Relaxed structures: Sr2Ti2O5

In Sr2Ti2O5, every Sr atom was replaced by Ca or Pb. Each began in the structure of Sr2Ti2O5, and the atoms and the lattice relaxed within its symmetry.

Sr2Ti2O5 (P4/mmm), relaxed in r2SCAN (our DFT code):
{"group": "P4/mmm", "cell": {"a": 3.92, "c": 7.628}, "sites": [["O", "1c", 0.5, 0.5, 0], ["O", "4i", 0, 0.5, 0.2688], ["Sr", "1a", 0, 0, 0], ["Sr", "1b", 0, 0, 0.5], ["Ti", "2h", 0.5, 0.5, 0.2557]]}

Sr2Ti2O5 (P4/mmm), relaxed in PBEsol (our DFT code):
{"group": "P4/mmm", "cell": {"a": 3.907, "c": 7.533}, "sites": [["O", "1c", 0.5, 0.5, 0], ["O", "4i", 0, 0.5, 0.2702], ["Sr", "1a", 0, 0, 0], ["Sr", "1b", 0, 0, 0.5], ["Ti", "2h", 0.5, 0.5, 0.256]]}

Sr2Ti2O5 (P4/mmm), relaxed in PBEsol+U (VASP):
{"group": "P4/mmm", "cell": {"a": 3.953, "c": 7.577}, "sites": [["O", "1c", 0.5, 0.5, 0], ["O", "4i", 0, 0.5, 0.2711], ["Sr", "1a", 0, 0, 0], ["Sr", "1b", 0, 0, 0.5], ["Ti", "2h", 0.5, 0.5, 0.262]]}

Sr2Ti2O5 (P4/mmm), relaxed in vdW-DF3-opt2 (Quantum ESPRESSO):
{"group": "P4/mmm", "cell": {"a": 3.929, "c": 7.568}, "sites": [["O", "1c", 0.5, 0.5, 0], ["O", "4i", 0, 0.5, 0.2705], ["Sr", "1a", 0, 0, 0], ["Sr", "1b", 0, 0, 0.5], ["Ti", "2h", 0.5, 0.5, 0.2568]]}

Sr2Ti2O5 (P4/mmm), relaxed in LAK (VASP):
{"group": "P4/mmm", "cell": {"a": 3.955, "c": 7.72}, "sites": [["O", "1c", 0.5, 0.5, 0], ["O", "4i", 0, 0.5, 0.2685], ["Sr", "1a", 0, 0, 0], ["Sr", "1b", 0, 0, 0.5], ["Ti", "2h", 0.5, 0.5, 0.2573]]}

Sr2Ti2O5 (P4/mmm), relaxed in HSE12s (our DFT code):
{"group": "P4/mmm", "cell": {"a": 3.88, "c": 7.64}, "sites": [["O", "1c", 0.5, 0.5, 0], ["O", "4i", 0, 0.5, 0.2663], ["Sr", "1a", 0, 0, 0], ["Sr", "1b", 0, 0, 0.5], ["Ti", "2h", 0.5, 0.5, 0.2564]]}

Sr2Ti2O5 (P4/mmm), relaxed in HSE06 (our DFT code):
{"group": "P4/mmm", "cell": {"a": 3.899, "c": 7.656}, "sites": [["O", "1c", 0.5, 0.5, 0], ["O", "4i", 0, 0.5, 0.2673], ["Sr", "1a", 0, 0, 0], ["Sr", "1b", 0, 0, 0.5], ["Ti", "2h", 0.5, 0.5, 0.2565]]}

Ca2Ti2O5 (P4/mmm), unstable to distortion according to a learned potential, relaxed in PBEsol (our DFT code):
{"group": "P4/mmm", "cell": {"a": 3.863, "c": 7.172}, "sites": [["Ca", "1a", 0, 0, 0], ["Ca", "1b", 0, 0, 0.5], ["O", "1c", 0.5, 0.5, 0], ["O", "4i", 0, 0.5, 0.2817], ["Ti", "2h", 0.5, 0.5, 0.2679]]}

Ca2Ti2O5 (P4/mmm), unstable to distortion according to a learned potential, relaxed in PBEsol+U (VASP):
{"group": "P4/mmm", "cell": {"a": 3.908, "c": 7.239}, "sites": [["Ca", "1a", 0, 0, 0], ["Ca", "1b", 0, 0, 0.5], ["O", "1c", 0.5, 0.5, 0], ["O", "4i", 0, 0.5, 0.2825], ["Ti", "2h", 0.5, 0.5, 0.2732]]}

Ca2Ti2O5 (P4/mmm), unstable to distortion according to a learned potential, relaxed in vdW-DF3-opt2 (Quantum ESPRESSO):
{"group": "P4/mmm", "cell": {"a": 3.884, "c": 7.2}, "sites": [["Ca", "1a", 0, 0, 0], ["Ca", "1b", 0, 0, 0.5], ["O", "1c", 0.5, 0.5, 0], ["O", "4i", 0, 0.5, 0.2821], ["Ti", "2h", 0.5, 0.5, 0.2689]]}

Ca2Ti2O5 (P4/mmm), unstable to distortion according to a learned potential, relaxed in LAK (VASP):
{"group": "P4/mmm", "cell": {"a": 3.904, "c": 7.339}, "sites": [["Ca", "1a", 0, 0, 0], ["Ca", "1b", 0, 0, 0.5], ["O", "1c", 0.5, 0.5, 0], ["O", "4i", 0, 0.5, 0.2806], ["Ti", "2h", 0.5, 0.5, 0.2694]]}

Ca2Ti2O5 (P4/mmm), unstable to distortion according to a learned potential, relaxed in HSE06 (our DFT code):
{"group": "P4/mmm", "cell": {"a": 3.856, "c": 7.291}, "sites": [["Ca", "1a", 0, 0, 0], ["Ca", "1b", 0, 0, 0.5], ["O", "1c", 0.5, 0.5, 0], ["O", "4i", 0, 0.5, 0.279], ["Ti", "2h", 0.5, 0.5, 0.2686]]}

Pb2Ti2O5 (P4/mmm), unstable to distortion according to a learned potential, relaxed in PBEsol (our DFT code):
{"group": "P4/mmm", "cell": {"a": 3.871, "c": 8.176}, "sites": [["O", "1c", 0.5, 0.5, 0], ["O", "4i", 0, 0.5, 0.2486], ["Pb", "1a", 0, 0, 0], ["Pb", "1b", 0, 0, 0.5], ["Ti", "2h", 0.5, 0.5, 0.2369]]}

Pb2Ti2O5 (P4/mmm), unstable to distortion according to a learned potential, relaxed in PBEsol+U (VASP):
{"group": "P4/mmm", "cell": {"a": 3.917, "c": 8.024}, "sites": [["O", "1c", 0.5, 0.5, 0], ["O", "4i", 0, 0.5, 0.2536], ["Pb", "1a", 0, 0, 0], ["Pb", "1b", 0, 0, 0.5], ["Ti", "2h", 0.5, 0.5, 0.2468]]}

Pb2Ti2O5 (P4/mmm), unstable to distortion according to a learned potential, relaxed in vdW-DF3-opt2 (Quantum ESPRESSO):
{"group": "P4/mmm", "cell": {"a": 3.893, "c": 8.218}, "sites": [["O", "1c", 0.5, 0.5, 0], ["O", "4i", 0, 0.5, 0.2491], ["Pb", "1a", 0, 0, 0], ["Pb", "1b", 0, 0, 0.5], ["Ti", "2h", 0.5, 0.5, 0.2375]]}

Pb2Ti2O5 (P4/mmm), unstable to distortion according to a learned potential, relaxed in LAK (VASP):
{"group": "P4/mmm", "cell": {"a": 3.914, "c": 8.413}, "sites": [["O", "1c", 0.5, 0.5, 0], ["O", "4i", 0, 0.5, 0.2454], ["Pb", "1a", 0, 0, 0], ["Pb", "1b", 0, 0, 0.5], ["Ti", "2h", 0.5, 0.5, 0.2348]]}

Pb2Ti2O5 (P4/mmm), unstable to distortion according to a learned potential, relaxed in HSE12s (our DFT code):
{"group": "P4/mmm", "cell": {"a": 3.834, "c": 8.447}, "sites": [["O", "1c", 0.5, 0.5, 0], ["O", "4i", 0, 0.5, 0.2389], ["Pb", "1a", 0, 0, 0], ["Pb", "1b", 0, 0, 0.5], ["Ti", "2h", 0.5, 0.5, 0.2289]]}

Pb2Ti2O5 (P4/mmm), unstable to distortion according to a learned potential, relaxed in HSE06 (our DFT code):
{"group": "P4/mmm", "cell": {"a": 3.852, "c": 8.43}, "sites": [["O", "1c", 0.5, 0.5, 0], ["O", "4i", 0, 0.5, 0.2408], ["Pb", "1a", 0, 0, 0], ["Pb", "1b", 0, 0, 0.5], ["Ti", "2h", 0.5, 0.5, 0.2306]]}

Ca2Ti2O5 (P4/mmm), held on the lattice of Sr2Ti2O5, relaxed in r2SCAN (our DFT code):
{"group": "P4/mmm", "cell": {"a": 3.92, "c": 7.628}, "sites": [["Ca", "1a", 0, 0, 0], ["Ca", "1b", 0, 0, 0.5], ["O", "1c", 0.5, 0.5, 0], ["O", "4i", 0, 0.5, 0.2774], ["Ti", "2h", 0.5, 0.5, 0.2615]]}

Ca2Ti2O5 (P4/mmm), held on the lattice of Sr2Ti2O5, relaxed in PBEsol (our DFT code):
{"group": "P4/mmm", "cell": {"a": 3.907, "c": 7.533}, "sites": [["Ca", "1a", 0, 0, 0], ["Ca", "1b", 0, 0, 0.5], ["O", "1c", 0.5, 0.5, 0], ["O", "4i", 0, 0.5, 0.2785], ["Ti", "2h", 0.5, 0.5, 0.2611]]}

Ca2Ti2O5 (P4/mmm), held on the lattice of Sr2Ti2O5, relaxed in PBEsol+U (VASP):
{"group": "P4/mmm", "cell": {"a": 3.953, "c": 7.577}, "sites": [["Ca", "1a", 0, 0, 0], ["Ca", "1b", 0, 0, 0.5], ["O", "1c", 0.5, 0.5, 0], ["O", "4i", 0, 0.5, 0.2805], ["Ti", "2h", 0.5, 0.5, 0.2677]]}

Ca2Ti2O5 (P4/mmm), held on the lattice of Sr2Ti2O5, relaxed in vdW-DF3-opt2 (Quantum ESPRESSO):
{"group": "P4/mmm", "cell": {"a": 3.929, "c": 7.568}, "sites": [["Ca", "1a", 0, 0, 0], ["Ca", "1b", 0, 0, 0.5], ["O", "1c", 0.5, 0.5, 0], ["O", "4i", 0, 0.5, 0.2793], ["Ti", "2h", 0.5, 0.5, 0.2623]]}

Ca2Ti2O5 (P4/mmm), held on the lattice of Sr2Ti2O5, relaxed in LAK (VASP):
{"group": "P4/mmm", "cell": {"a": 3.955, "c": 7.72}, "sites": [["Ca", "1a", 0, 0, 0], ["Ca", "1b", 0, 0, 0.5], ["O", "1c", 0.5, 0.5, 0], ["O", "4i", 0, 0.5, 0.2776], ["Ti", "2h", 0.5, 0.5, 0.2626]]}

Ca2Ti2O5 (P4/mmm), held on the lattice of Sr2Ti2O5, relaxed in HSE06 (our DFT code):
{"group": "P4/mmm", "cell": {"a": 3.898, "c": 7.657}, "sites": [["Ca", "1a", 0, 0, 0], ["Ca", "1b", 0, 0, 0.5], ["O", "1c", 0.5, 0.5, 0], ["O", "4i", 0, 0.5, 0.2754], ["Ti", "2h", 0.5, 0.5, 0.2624]]}
